Relaxed structures: Ga2TeSe

One point defect at a time was put into Ga2TeSe: Se vacancy; Te vacancy; Se-on-Te antisite. The perfect cell has 32 atoms. Its lattice was held, and the atoms relaxed.

Ga2TeSe (P63mc), relaxed in rev-vdW-DF2 (VASP):
{"group": "P6_3mc", "cell": {"a": 3.956, "c": 16.464}, "sites": [["Ga", "2b", "1/3", "2/3", 0.1792], ["Ga", "2b", "1/3", "2/3", 0.3277], ["Se", "2b", "1/3", "2/3", 0.8951], ["Te", "2b", "1/3", "2/3", 0.598]]}

A neutral Se vacancy in Ga2TeSe (P63mc), 32-atom cell, relaxed in r2SCAN+D3(BJ) (VASP):
31
Lattice="7.8354 0 0 -3.9177 6.7857 0 0 0 16.5169" pbc="T T T"
Te 1.948 1.131 1.607
Te 5.888 1.131 1.607
Te 0 4.505 1.624
Te 3.918 4.516 1.62
Ga 3.918 2.248 2.924
Ga -1.959 5.654 2.93
Ga 1.96 5.654 2.93
Ga 0 2.25 2.958
Ga 0 2.255 5.382
Ga 3.918 2.251 5.353
Ga -1.959 5.653 5.359
Ga 1.959 5.653 5.359
Se 3.918 4.513 6.445
Se 1.966 1.125 6.459
Se 5.871 1.125 6.459
Se 0 4.526 6.453
Te 0 2.284 9.892
Te -2.016 5.664 9.903
Te 2.016 5.664 9.903
Te 3.918 2.192 10.059
Ga 0 4.556 11.126
Ga 1.891 1.107 11.327
Ga 5.945 1.107 11.327
Ga 3.918 4.499 11.287
Ga 0 5.035 13.513
Ga 3.918 4.372 13.706
Ga 1.529 1.129 13.782
Ga 6.307 1.129 13.782
Se 3.918 2.13 14.653
Se -1.982 5.603 14.801
Se 1.982 5.603 14.801

A neutral Se vacancy in Ga2TeSe (P63mc), 32-atom cell, relaxed in rev-vdW-DF2 (VASP):
31
Lattice="7.9115 0 0 -3.9558 6.8516 0 0 0 16.4637" pbc="T T T"
Te 1.964 1.143 1.56
Te 5.949 1.143 1.56
Te 0 4.545 1.578
Te 3.956 4.561 1.577
Ga 0 2.271 2.937
Ga 3.956 2.268 2.897
Ga -1.977 5.709 2.905
Ga 1.977 5.709 2.905
Ga 3.956 2.274 5.35
Ga 0 2.275 5.383
Ga -1.977 5.708 5.357
Ga 1.977 5.708 5.357
Se 1.988 1.136 6.482
Se 5.925 1.136 6.482
Se 0 4.571 6.476
Se 3.956 4.556 6.467
Te 0 2.288 9.81
Te -2.043 5.716 9.832
Te 2.043 5.716 9.832
Te 3.956 2.207 9.983
Ga 0 4.586 11.048
Ga 3.956 4.53 11.238
Ga 1.913 1.112 11.284
Ga 6 1.112 11.284
Ga 0 5.066 13.463
Ga 3.956 4.429 13.68
Ga 1.57 1.172 13.779
Ga 6.342 1.172 13.779
Se 3.956 2.164 14.665
Se -1.992 5.656 14.79
Se 1.993 5.656 14.79

A neutral Te vacancy in Ga2TeSe (P63mc), 32-atom cell, relaxed in r2SCAN+D3(BJ) (VASP):
{"group": "P3m1", "cell": {"a": 7.835, "c": 16.517}, "sites": [["Ga", "1a", 0, 0, 0.681], ["Ga", "1a", 0, 0, 0.8278], ["Ga", "1b", "1/3", "2/3", 0.1764], ["Ga", "1b", "1/3", "2/3", 0.3227], ["Ga", "3d", 0.2974, 0.1487, 0.1771], ["Ga", "3d", 0.3251, 0.1626, 0.3259], ["Ga", "3d", 0.5, 0, 0.8292], ["Ga", "3d", 0.5, 0.0001, 0.6821], ["Se", "1a", 0, 0, 0.398], ["Se", "1b", "1/3", "2/3", 0.8947], ["Se", "3d", 0.0003, 0.5002, 0.3886], ["Se", "3d", 0.3317, 0.1659, 0.8948], ["Te", "1b", "1/3", "2/3", 0.6019], ["Te", "3d", 0.3342, 0.1671, 0.6017], ["Te", "3d", 0.5015, 0.0031, 0.1007]]}

A neutral Te vacancy in Ga2TeSe (P63mc), 32-atom cell, relaxed in rev-vdW-DF2 (VASP):
{"group": "P3m1", "cell": {"a": 7.912, "c": 16.464}, "sites": [["Ga", "1a", 0, 0, 0.6797], ["Ga", "1a", 0, 0, 0.8284], ["Ga", "1b", "1/3", "2/3", 0.1751], ["Ga", "1b", "1/3", "2/3", 0.3234], ["Ga", "3d", 0.0003, 0.5002, 0.6809], ["Ga", "3d", 0.0004, 0.5002, 0.8298], ["Ga", "3d", 0.2965, 0.1482, 0.176], ["Ga", "3d", 0.3251, 0.1625, 0.3271], ["Se", "1a", 0, 0, 0.4011], ["Se", "1b", "1/3", "2/3", 0.8971], ["Se", "3d", 0.0009, 0.5005, 0.3912], ["Se", "3d", 0.3315, 0.1658, 0.8969], ["Te", "1b", "1/3", "2/3", 0.599], ["Te", "3d", 0.3344, 0.1672, 0.5993], ["Te", "3d", 0.5018, 0.0036, 0.0984]]}

A neutral Se-on-Te antisite in Ga2TeSe (P63mc), 32-atom cell, relaxed in r2SCAN+D3(BJ) (VASP):
{"group": "P3m1", "cell": {"a": 7.835, "c": 16.517}, "sites": [["Ga", "1a", 0, 0, 0.6806], ["Ga", "1a", 0, 0, 0.8273], ["Ga", "1b", "1/3", "2/3", 0.1796], ["Ga", "1b", "1/3", "2/3", 0.3262], ["Ga", "3d", 0.3255, 0.1628, 0.1785], ["Ga", "3d", 0.3316, 0.1658, 0.3257], ["Ga", "3d", 0.5001, 0.0002, 0.6804], ["Ga", "3d", 0.5002, 0.0004, 0.8272], ["Se", "1a", 0, 0, 0.1118], ["Se", "1a", 0, 0, 0.3929], ["Se", "1b", "1/3", "2/3", 0.8926], ["Se", "3d", 0.333, 0.1665, 0.8932], ["Se", "3d", 0.5004, 0.0008, 0.3912], ["Te", "1b", "1/3", "2/3", 0.6007], ["Te", "3d", 0.0009, 0.5004, 0.0995], ["Te", "3d", 0.3332, 0.1666, 0.6006]]}

A neutral Se-on-Te antisite in Ga2TeSe (P63mc), 32-atom cell, relaxed in rev-vdW-DF2 (VASP):
{"group": "P3m1", "cell": {"a": 7.912, "c": 16.464}, "sites": [["Ga", "1a", 0, 0, 0.6795], ["Ga", "1a", 0, 0, 0.8282], ["Ga", "1b", "1/3", "2/3", 0.1785], ["Ga", "1b", "1/3", "2/3", 0.3269], ["Ga", "3d", 0.3257, 0.1629, 0.1775], ["Ga", "3d", 0.3315, 0.1658, 0.3265], ["Ga", "3d", 0.5002, 0.0003, 0.6796], ["Ga", "3d", 0.5003, 0.0005, 0.8282], ["Se", "1a", 0, 0, 0.1092], ["Se", "1a", 0, 0, 0.3952], ["Se", "1b", "1/3", "2/3", 0.895], ["Se", "3d", 0.3328, 0.1664, 0.8958], ["Se", "3d", 0.5004, 0.0007, 0.3935], ["Te", "1b", "1/3", "2/3", 0.5985], ["Te", "3d", 0.0008, 0.5004, 0.097], ["Te", "3d", 0.3333, 0.1666, 0.5982]]}
